Relaxed structures: V2O3F3

In V2O3F3, one V atom in 12 (site 1 of 4) was replaced by Nb, Mo or W. All runs used one cell of 48 atoms, in which the atoms and the lattice relaxed.

V2O3F3 (P1), spin-polarized, relaxed in r2SCAN:
48
Lattice="7.7735 -4.4741 0.0722 2.6026 -1.6029 -8.4304 -0.0107 9.1596 0.1579" pbc="T T T"
V 7.62 -1.554 -8.307
V 5.025 2.99 -8.278
V 10.204 3.061 -8.178
O 4.058 -0.519 -7.372
O 9.237 -0.448 -7.271
O 6.642 4.096 -7.243
F 8.158 -2.889 -7.059
F 5.564 1.656 -7.031
F 2.969 6.2 -7.002
F 9.262 -5.275 -6.765
F 6.668 -0.731 -6.736
F 4.073 3.814 -6.708
V 4.983 -0.061 -6.147
V 2.388 4.484 -6.119
V 7.567 4.554 -6.018
F 6.307 -3.457 -5.318
F 3.712 1.087 -5.289
F 8.891 1.158 -5.188
O 4.777 -1.372 -5.018
O 2.183 3.173 -4.99
O 7.361 3.243 -4.889
O 8.897 -3.684 -4.65
O 6.302 0.861 -4.622
O 3.708 5.405 -4.593
V 2.303 1.666 -4.086
V 7.482 1.736 -3.985
V 4.887 6.281 -3.956
O 6.643 -1.968 -3.109
O 4.048 2.576 -3.08
O 1.454 7.121 -3.052
F 2.98 0.176 -2.919
F 8.159 0.247 -2.818
F 5.564 4.791 -2.79
F 4.035 -2.233 -2.551
F 1.44 2.311 -2.522
F 6.619 2.382 -2.421
V 7.484 -1.286 -1.927
V 4.89 3.258 -1.899
V 2.295 7.803 -1.87
O 1.059 -0.501 -1.128
O 6.237 -0.43 -1.027
O 3.643 4.114 -0.999
F 7.347 -2.759 -0.67
F 4.752 1.786 -0.642
F 2.157 6.33 -0.613
O 3.703 -0.646 -0.474
O 1.108 3.898 -0.446
O 6.287 3.969 -0.345

V2O3F3 (P1), spin-polarized, relaxed in PBEsol:
48
Lattice="7.8838 -4.466 0.0948 2.645 -1.5497 -8.5319 -0.0073 9.1475 0.1053" pbc="T T T"
V 7.754 -1.487 -8.422
V 5.124 3.051 -8.418
V 10.377 3.122 -8.32
O 4.036 -0.527 -7.34
F 8.151 -2.855 -7.173
O 9.289 -0.455 -7.242
F 5.52 1.683 -7.17
O 6.659 4.083 -7.238
F 2.89 6.221 -7.166
F 9.314 -5.214 -6.927
F 6.683 -0.676 -6.923
F 4.053 3.861 -6.92
V 5.055 -0.024 -6.204
V 2.425 4.514 -6.201
V 7.678 4.586 -6.103
F 6.474 -3.421 -5.264
F 3.844 1.117 -5.261
F 9.097 1.189 -5.163
O 4.96 -1.317 -5.037
O 2.33 3.221 -5.034
O 7.583 3.293 -4.935
O 9.091 -3.599 -4.825
O 6.46 0.939 -4.821
O 3.83 5.477 -4.818
V 4.987 -2.839 -4.17
V 2.357 1.699 -4.166
V 7.61 1.771 -4.068
O 6.65 -1.987 -3.023
F 2.92 0.154 -3.003
O 4.02 2.551 -3.019
O 1.39 7.088 -3.016
F 8.173 0.226 -2.905
F 5.543 4.764 -2.901
F 4.021 -2.238 -2.665
F 1.39 2.3 -2.661
F 6.644 2.372 -2.563
V 7.586 -1.275 -1.924
V 4.955 3.263 -1.921
V 2.325 7.801 -1.917
O 1.157 -0.489 -1.048
O 6.411 -0.417 -0.95
O 3.78 4.121 -0.946
F 7.583 -2.719 -0.635
O 3.836 -0.595 -0.619
F 4.952 1.819 -0.632
O 1.206 3.942 -0.615
F 2.322 6.357 -0.628
O 6.459 4.014 -0.517

V2O3F3 (P1), spin-polarized, relaxed in HSE06:
48
Lattice="8.0136 -4.5178 0.0997 2.692 -1.5555 -8.697 0.0156 9.2933 0.0942" pbc="T T T"
F 9.32 -5.003 -7.332
O 4.04 -0.531 -7.294
F 6.654 -0.399 -7.334
F 3.988 4.205 -7.336
F 7.937 -2.716 -7.215
O 9.388 -0.445 -7.196
F 5.271 1.887 -7.217
O 6.722 4.159 -7.198
F 2.605 6.491 -7.219
V 5.166 -0.063 -6.287
V 2.5 4.54 -6.289
V 7.847 4.626 -6.191
O 5.319 -1.31 -5.241
O 2.653 3.293 -5.243
F 6.727 -3.615 -5.144
O 9.369 -3.567 -5.095
F 4.061 0.989 -5.146
O 6.703 1.036 -5.097
O 8.001 3.379 -5.145
O 4.037 5.64 -5.099
F 9.408 1.075 -5.048
V 2.441 1.639 -4.277
V 7.789 1.725 -4.18
V 5.123 6.328 -4.181
F 3.987 -2.093 -2.979
F 2.668 0.212 -2.964
F 1.321 2.51 -2.981
O 6.659 -2.043 -2.933
F 8.015 0.298 -2.866
O 3.993 2.561 -2.935
F 6.669 2.596 -2.883
F 5.349 4.901 -2.868
O 1.327 7.165 -2.937
V 7.729 -1.381 -1.98
V 5.063 3.223 -1.982
V 2.397 7.827 -1.984
O 1.226 -0.612 -0.803
F 7.982 -2.83 -0.7
O 4.029 -0.543 -0.747
O 6.573 -0.526 -0.705
F 5.316 1.774 -0.701
O 1.363 4.061 -0.749
O 3.907 4.078 -0.707
O 6.711 4.146 -0.651
F 2.65 6.377 -0.703
V 5.246 0.031 0.082
V 2.58 4.635 0.08
V 7.927 4.721 0.178

Nb substituting for V (site 1 of 4) in V2O3F3 (P1), 1 in 12, spin-polarized, relaxed in r2SCAN:
48
Lattice="7.7725 -4.5225 0.0201 2.658 -1.6212 -8.4807 -0.0278 9.2282 0.1603" pbc="T T T"
Nb 10.278 3.074 -8.286
O 4.113 -0.476 -7.404
O 9.254 -0.484 -7.329
O 6.649 4.142 -7.303
F 8.193 -2.904 -7.141
F 5.576 1.711 -7.096
F 3.029 6.21 -6.998
F 9.281 -5.299 -6.804
F 6.681 -0.73 -6.803
F 4.07 3.839 -6.751
V 5.044 -0.081 -6.134
V 2.413 4.449 -6.104
V 7.561 4.61 -6.072
F 6.337 -3.458 -5.396
F 3.773 1.089 -5.321
F 8.926 1.141 -5.292
O 4.804 -1.367 -5.07
O 2.206 3.189 -5.008
O 7.369 3.27 -4.954
O 8.931 -3.731 -4.71
O 6.356 0.869 -4.73
O 3.722 5.437 -4.629
V 2.356 1.623 -4.062
V 7.523 1.764 -4.071
V 4.921 6.274 -3.98
O 6.661 -1.957 -3.188
O 4.055 2.583 -3.1
O 1.499 7.126 -3.14
F 3.053 0.143 -2.963
F 8.186 0.262 -2.909
F 5.59 4.806 -2.855
F 4.117 -2.317 -2.554
F 1.441 2.327 -2.526
F 6.636 2.356 -2.513
V 7.517 -1.265 -2.021
V 2.374 7.773 -1.952
V 4.924 3.258 -1.915
O 1.098 -0.475 -1.214
O 6.21 -0.382 -1.084
O 3.569 4.151 -1.023
F 7.256 -2.73 -0.731
F 4.673 1.753 -0.662
F 2.104 6.349 -0.616
O 3.713 -0.694 -0.486
O 1.066 3.929 -0.447
O 6.169 3.907 -0.425
V 5.032 0.039 0.062
V 2.416 4.611 0.109

Nb substituting for V (site 1 of 4) in V2O3F3 (P1), 1 in 12, spin-polarized, relaxed in PBEsol:
48
Lattice="7.9137 -4.5106 0.0651 2.6928 -1.5561 -8.5829 -0.0329 9.1943 0.0964" pbc="T T T"
V 7.818 -1.501 -8.503
V 5.148 3.058 -8.488
Nb 10.471 3.13 -8.411
O 4.079 -0.477 -7.363
O 9.327 -0.497 -7.277
O 6.661 4.129 -7.293
F 8.218 -2.883 -7.244
F 5.556 1.707 -7.227
F 2.933 6.211 -7.171
F 9.34 -5.254 -6.963
F 6.706 -0.705 -6.995
F 4.052 3.852 -6.968
V 5.125 -0.015 -6.204
V 2.442 4.486 -6.197
V 7.679 4.632 -6.158
F 6.538 -3.413 -5.3
F 3.906 1.12 -5.268
F 9.149 1.163 -5.228
O 5.001 -1.327 -5.078
O 2.358 3.213 -5.037
O 7.594 3.306 -5.003
O 9.164 -3.652 -4.869
O 6.526 0.927 -4.919
O 3.861 5.495 -4.869
V 5.044 -2.873 -4.207
V 2.394 1.679 -4.152
V 7.65 1.796 -4.144
O 6.674 -1.964 -3.068
O 1.409 7.099 -3.106
F 2.985 0.137 -3.044
F 8.213 0.239 -2.97
O 4.026 2.56 -3.023
F 5.546 4.78 -2.959
F 4.09 -2.316 -2.682
F 1.371 2.309 -2.685
F 6.652 2.352 -2.669
V 7.611 -1.226 -1.985
V 2.393 7.766 -2.015
V 4.961 3.294 -1.919
O 1.231 -0.472 -1.109
O 6.435 -0.377 -0.993
O 3.749 4.141 -0.964
F 7.538 -2.692 -0.687
F 4.913 1.793 -0.659
F 2.265 6.364 -0.652
O 3.878 -0.655 -0.642
O 1.18 3.945 -0.631
O 6.39 3.937 -0.621

Nb substituting for V (site 1 of 4) in V2O3F3 (P1), 1 in 12, spin-polarized, relaxed in HSE03:
48
Lattice="7.985 -4.55 0.0591 2.7316 -1.5574 -8.6999 -0.0064 9.3208 0.0843" pbc="T T T"
Nb 10.598 3.199 -8.554
O 4.106 -0.48 -7.387
F 8.173 -2.796 -7.337
O 9.422 -0.477 -7.311
F 5.478 1.854 -7.332
O 6.758 4.218 -7.316
F 2.855 6.372 -7.251
F 9.375 -5.156 -7.157
F 6.703 -0.555 -7.157
F 4.044 4.058 -7.155
V 5.175 -0.054 -6.267
V 2.489 4.53 -6.273
V 7.782 4.675 -6.199
F 6.656 -3.47 -5.345
F 4.02 1.127 -5.321
F 9.305 1.181 -5.292
O 5.124 -1.266 -5.184
O 2.484 3.337 -5.154
O 6.632 1.018 -5.055
O 7.776 3.447 -5.117
O 9.309 -3.613 -5.017
O 3.963 5.629 -5
V 2.465 1.643 -4.23
V 7.767 1.741 -4.209
V 5.1 6.334 -4.16
O 6.731 -2.002 -3.09
F 2.92 0.124 -3.081
O 1.424 7.18 -3.098
F 8.224 0.248 -3.032
O 4.069 2.576 -3.016
F 5.546 4.839 -3.006
F 4.097 -2.278 -2.786
F 1.393 2.377 -2.802
F 6.719 2.429 -2.761
V 7.74 -1.329 -2.072
V 2.421 7.837 -2.051
V 5.094 3.246 -1.99
O 1.237 -0.514 -1.045
O 6.493 -0.392 -0.933
O 3.784 4.194 -0.903
F 7.711 -2.723 -0.705
O 3.968 -0.6 -0.683
O 1.25 4.059 -0.692
O 6.482 4.062 -0.656
F 2.41 6.43 -0.661
F 5.059 1.795 -0.642
V 5.232 0.031 0.028
V 2.532 4.657 0.034

Nb substituting for V (site 1 of 4) in V2O3F3 (P1), 1 in 12, spin-polarized, relaxed in HSE06:
48
Lattice="7.9833 -4.5469 0.0607 2.7277 -1.5588 -8.6988 -0.0031 9.3199 0.087" pbc="T T T"
Nb 10.594 3.199 -8.549
O 4.104 -0.48 -7.386
F 8.17 -2.795 -7.334
O 9.421 -0.475 -7.307
F 5.477 1.853 -7.329
O 6.758 4.218 -7.312
F 9.371 -5.154 -7.154
F 6.7 -0.554 -7.153
F 4.044 4.057 -7.151
F 2.856 6.37 -7.247
V 5.172 -0.054 -6.266
V 2.488 4.528 -6.271
V 7.781 4.675 -6.195
F 6.652 -3.468 -5.345
F 4.017 1.128 -5.321
F 9.303 1.184 -5.29
O 5.12 -1.265 -5.184
O 2.482 3.337 -5.152
O 7.774 3.45 -5.113
O 9.306 -3.611 -5.013
O 6.63 1.019 -5.05
O 3.963 5.629 -4.995
V 2.464 1.641 -4.229
V 7.765 1.74 -4.206
V 5.1 6.333 -4.156
O 6.73 -2 -3.089
F 2.919 0.124 -3.079
O 1.426 7.179 -3.096
F 8.224 0.249 -3.028
O 4.071 2.577 -3.014
F 5.548 4.839 -3.002
F 4.096 -2.277 -2.784
F 1.393 2.376 -2.8
F 6.72 2.43 -2.757
V 7.739 -1.328 -2.071
V 5.094 3.245 -1.989
V 2.422 7.835 -2.049
O 1.235 -0.514 -1.045
O 6.491 -0.389 -0.931
O 3.783 4.195 -0.901
F 7.709 -2.72 -0.702
O 3.968 -0.599 -0.68
O 1.252 4.058 -0.689
O 6.483 4.063 -0.651
F 2.411 6.43 -0.658
F 5.058 1.797 -0.639
V 5.231 0.032 0.03
V 2.532 4.657 0.036

Mo substituting for V (site 1 of 4) in V2O3F3 (P1), 1 in 12, spin-polarized, relaxed in r2SCAN (doubtful: the result may have an error that comes from the set-up or the analysis):
48
Lattice="7.7364 -4.5572 0.0092 2.6809 -1.5898 -8.4325 -0.0704 9.2216 0.1151" pbc="T T T"
V 7.636 -1.568 -8.358
Mo 2.728 -1.514 -8.373
V 5.073 3 -8.35
O 4.029 -0.559 -7.438
O 9.238 -0.504 -7.36
O 6.603 4.121 -7.336
F 8.187 -2.934 -7.133
F 5.522 1.695 -7.097
F 3.038 6.227 -7.038
F 9.273 -5.295 -6.763
F 6.668 -0.771 -6.815
F 4.066 3.856 -6.733
V 2.404 4.467 -6.105
V 7.523 4.596 -6.111
V 5.062 -0.051 -5.99
F 6.295 -3.481 -5.414
F 3.636 1.087 -5.355
F 8.845 1.113 -5.341
O 4.78 -1.356 -5.015
O 2.162 3.204 -5.013
O 7.309 3.241 -4.985
O 8.817 -3.74 -4.658
O 6.267 0.851 -4.738
O 3.662 5.426 -4.62
V 2.311 1.65 -4.062
V 7.477 1.767 -4.099
V 4.899 6.228 -3.983
O 6.65 -1.973 -3.212
O 1.475 7.121 -3.186
O 4.065 2.591 -3.112
F 3.028 0.149 -2.962
F 8.126 0.242 -2.927
F 5.591 4.793 -2.84
F 4.112 -2.316 -2.516
F 1.446 2.368 -2.512
F 6.626 2.362 -2.5
V 7.449 -1.249 -2.015
V 2.351 7.765 -1.996
V 4.919 3.243 -1.913
O 1.066 -0.52 -1.231
O 6.167 -0.448 -1.127
O 3.549 4.121 -1.044
F 7.253 -2.79 -0.799
F 4.687 1.76 -0.681
F 2.069 6.334 -0.684
O 3.644 -0.694 -0.522
O 1.027 3.935 -0.482
O 6.198 4.008 -0.337

Mo substituting for V (site 1 of 4) in V2O3F3 (P1), 1 in 12, spin-polarized, relaxed in PBEsol (doubtful: the result may have an error that comes from the set-up or the analysis):
48
Lattice="7.8621 -4.551 0.0379 2.7304 -1.5246 -8.5246 -0.0786 9.1962 0.0476" pbc="T T T"
V 7.792 -1.493 -8.463
V 5.162 3.067 -8.464
Mo 2.77 -1.436 -8.428
O 4.069 -0.519 -7.4
O 9.326 -0.518 -7.351
O 6.651 4.111 -7.356
F 8.214 -2.892 -7.236
F 5.513 1.712 -7.228
F 2.975 6.242 -7.183
F 6.717 -0.724 -6.985
F 9.367 -5.24 -6.896
F 4.081 3.896 -6.936
V 2.448 4.511 -6.204
V 7.641 4.626 -6.196
V 5.182 0 -6.067
F 6.457 -3.461 -5.346
F 3.766 1.078 -5.313
F 9.027 1.108 -5.325
O 4.979 -1.342 -5.058
O 2.323 3.221 -5.062
O 7.522 3.278 -5.046
O 6.395 0.912 -4.925
O 9.025 -3.655 -4.822
O 3.769 5.488 -4.83
V 2.367 1.709 -4.158
V 7.602 1.802 -4.173
V 4.968 6.286 -4.108
O 1.379 7.096 -3.159
O 6.678 -2.014 -3.131
O 4.038 2.556 -3.067
F 2.95 0.139 -3.03
F 8.138 0.223 -3.005
F 5.534 4.779 -2.944
F 1.416 2.365 -2.661
F 4.084 -2.276 -2.645
F 6.628 2.378 -2.649
V 7.56 -1.243 -2.012
V 2.335 7.783 -2.041
V 4.953 3.267 -1.938
O 1.185 -0.522 -1.126
O 6.342 -0.448 -1.062
O 3.701 4.098 -1.008
F 7.52 -2.746 -0.749
O 3.788 -0.646 -0.662
F 4.903 1.787 -0.69
O 1.12 3.97 -0.656
F 2.234 6.353 -0.73
O 6.375 4.029 -0.525

Mo substituting for V (site 1 of 4) in V2O3F3 (P1), 1 in 12, spin-polarized, relaxed in HSE03 (doubtful: the result may have an error that comes from the set-up or the analysis):
48
Lattice="7.9594 -4.5823 0.0405 2.7619 -1.5348 -8.6663 -0.0503 9.309 0.0488" pbc="T T T"
Mo 2.828 -1.479 -8.601
O 3.988 -0.579 -7.502
F 8.125 -2.834 -7.365
O 6.707 4.158 -7.35
O 9.404 -0.526 -7.321
F 5.443 1.809 -7.344
F 2.875 6.356 -7.323
F 6.699 -0.617 -7.243
F 9.365 -5.147 -7.11
F 4.046 4.053 -7.127
V 2.483 4.527 -6.262
V 5.213 -0.031 -6.201
V 7.739 4.625 -6.238
F 6.62 -3.509 -5.374
F 3.885 1.111 -5.362
F 9.243 1.163 -5.348
O 5.116 -1.279 -5.172
O 6.575 0.987 -5.053
O 2.459 3.349 -5.131
O 7.72 3.407 -5.14
O 9.191 -3.608 -4.986
O 3.909 5.624 -4.992
V 2.425 1.649 -4.234
V 7.732 1.723 -4.227
V 5.083 6.317 -4.185
O 6.739 -2.007 -3.129
F 2.902 0.125 -3.088
O 1.438 7.156 -3.148
F 8.187 0.246 -3.042
O 4.104 2.576 -3.026
F 5.549 4.847 -2.99
F 4.131 -2.277 -2.76
F 1.417 2.414 -2.766
F 6.748 2.464 -2.748
V 7.719 -1.337 -2.074
V 2.432 7.81 -2.097
V 5.101 3.247 -1.988
O 1.191 -0.545 -1.082
O 6.43 -0.437 -0.947
O 3.748 4.161 -0.924
F 7.696 -2.781 -0.763
O 3.9 -0.587 -0.745
F 5.094 1.799 -0.667
O 1.206 4.078 -0.703
F 2.386 6.423 -0.705
O 6.492 4.174 -0.533
V 5.165 0.008 0.01
V 2.511 4.637 0.022

Mo substituting for V (site 1 of 4) in V2O3F3 (P1), 1 in 12, spin-polarized, relaxed in HSE06 (doubtful: the result may have an error that comes from the set-up or the analysis):
48
Lattice="7.9576 -4.5801 0.0412 2.7591 -1.5366 -8.6648 -0.0481 9.3083 0.0514" pbc="T T T"
Mo 2.826 -1.482 -8.6
O 3.983 -0.579 -7.501
F 8.122 -2.834 -7.363
O 9.402 -0.526 -7.317
F 5.442 1.808 -7.341
O 6.706 4.158 -7.346
F 2.877 6.354 -7.319
F 6.695 -0.618 -7.24
F 9.361 -5.144 -7.107
F 4.045 4.051 -7.122
V 2.482 4.526 -6.26
V 5.209 -0.032 -6.2
V 7.737 4.624 -6.234
F 6.616 -3.508 -5.374
F 3.882 1.111 -5.362
F 9.241 1.165 -5.347
O 5.111 -1.279 -5.172
O 2.456 3.349 -5.128
O 7.718 3.409 -5.136
O 9.188 -3.606 -4.982
O 6.573 0.986 -5.049
O 3.909 5.622 -4.986
V 2.424 1.646 -4.232
V 7.729 1.721 -4.225
V 5.082 6.316 -4.182
O 6.739 -2.004 -3.129
F 2.903 0.124 -3.087
O 1.441 7.155 -3.146
F 8.188 0.247 -3.04
O 4.106 2.577 -3.024
F 5.551 4.846 -2.985
F 4.131 -2.278 -2.758
F 1.418 2.413 -2.764
F 6.749 2.464 -2.744
V 7.718 -1.338 -2.074
V 2.434 7.807 -2.096
V 5.102 3.245 -1.987
O 1.19 -0.544 -1.083
O 6.428 -0.435 -0.946
O 3.747 4.162 -0.923
F 7.694 -2.78 -0.763
O 3.899 -0.586 -0.743
F 5.093 1.801 -0.665
O 1.207 4.078 -0.7
F 2.386 6.422 -0.702
O 6.493 4.176 -0.525
V 5.164 0.009 0.01
V 2.511 4.636 0.023

W substituting for V (site 1 of 4) in V2O3F3 (P1), 1 in 12, spin-polarized, relaxed in r2SCAN (doubtful: the result may have an error that comes from the set-up or the analysis):
48
Lattice="7.7395 -4.5679 -0.0016 2.7023 -1.5782 -8.4377 -0.0772 9.2298 0.0998" pbc="T T T"
W 2.741 -1.49 -8.372
V 7.665 -1.55 -8.379
O 4.047 -0.516 -7.435
O 9.254 -0.498 -7.373
O 6.609 4.142 -7.365
F 8.225 -2.927 -7.151
F 5.543 1.727 -7.113
F 3.03 6.276 -7.071
F 9.295 -5.33 -6.798
F 6.682 -0.769 -6.835
F 4.068 3.881 -6.741
V 7.535 4.639 -6.154
V 2.413 4.456 -6.091
V 5.089 -0.042 -5.986
F 6.31 -3.462 -5.427
F 3.658 1.089 -5.355
F 8.862 1.106 -5.358
O 4.801 -1.351 -5.018
O 2.165 3.2 -5.018
O 7.319 3.238 -5.005
O 6.281 0.855 -4.773
O 8.844 -3.762 -4.676
O 3.663 5.446 -4.661
V 2.333 1.634 -4.052
V 7.493 1.799 -4.136
V 4.903 6.238 -4.01
O 6.656 -1.988 -3.207
O 1.465 7.126 -3.198
O 4.061 2.591 -3.118
F 3.047 0.139 -2.964
F 8.128 0.237 -2.957
F 5.589 4.788 -2.893
F 4.121 -2.345 -2.52
F 6.626 2.347 -2.538
F 1.445 2.367 -2.516
V 7.462 -1.235 -2.031
V 2.357 7.758 -2.008
V 4.933 3.248 -1.924
O 1.085 -0.485 -1.222
O 6.176 -0.435 -1.141
O 3.535 4.131 -1.066
F 7.249 -2.802 -0.787
F 4.674 1.755 -0.694
F 2.048 6.335 -0.688
O 3.661 -0.713 -0.527
O 1.018 3.93 -0.486
O 6.186 3.996 -0.412
V 2.392 4.589 0.064

W substituting for V (site 1 of 4) in V2O3F3 (P1), 1 in 12, spin-polarized, relaxed in PBEsol (doubtful: the result may have an error that comes from the set-up or the analysis):
48
Lattice="7.8595 -4.5543 0.0262 2.7461 -1.5188 -8.5344 -0.08 9.199 0.0412" pbc="T T T"
V 7.81 -1.482 -8.486
V 5.178 3.072 -8.489
W 2.788 -1.422 -8.442
O 4.065 -0.497 -7.398
O 9.326 -0.521 -7.354
O 6.647 4.127 -7.374
F 8.242 -2.897 -7.264
F 5.53 1.726 -7.251
F 2.963 6.271 -7.221
F 6.714 -0.737 -7.007
F 9.371 -5.264 -6.937
F 4.075 3.9 -6.948
V 2.456 4.496 -6.19
V 7.645 4.65 -6.225
V 5.207 0.014 -6.059
F 6.479 -3.433 -5.365
F 3.79 1.095 -5.316
F 9.046 1.115 -5.342
O 4.992 -1.327 -5.055
O 2.329 3.221 -5.053
O 7.527 3.291 -5.068
O 6.41 0.916 -4.957
O 3.784 5.501 -4.875
O 9.048 -3.669 -4.848
V 7.62 1.827 -4.195
V 2.384 1.692 -4.147
V 4.979 6.288 -4.129
O 1.371 7.099 -3.165
O 6.676 -2.017 -3.128
O 4.034 2.56 -3.061
F 2.975 0.133 -3.044
F 8.142 0.216 -3.037
F 5.538 4.771 -2.991
F 1.408 2.346 -2.66
F 6.622 2.365 -2.675
F 4.09 -2.322 -2.649
V 2.36 7.765 -2.059
V 7.567 -1.226 -2.029
V 4.966 3.277 -1.942
O 1.194 -0.485 -1.123
O 6.35 -0.428 -1.076
O 3.694 4.116 -1.02
F 7.496 -2.753 -0.739
O 3.801 -0.664 -0.675
F 4.886 1.787 -0.69
O 1.117 3.957 -0.665
F 2.203 6.355 -0.72
O 6.358 4.022 -0.575
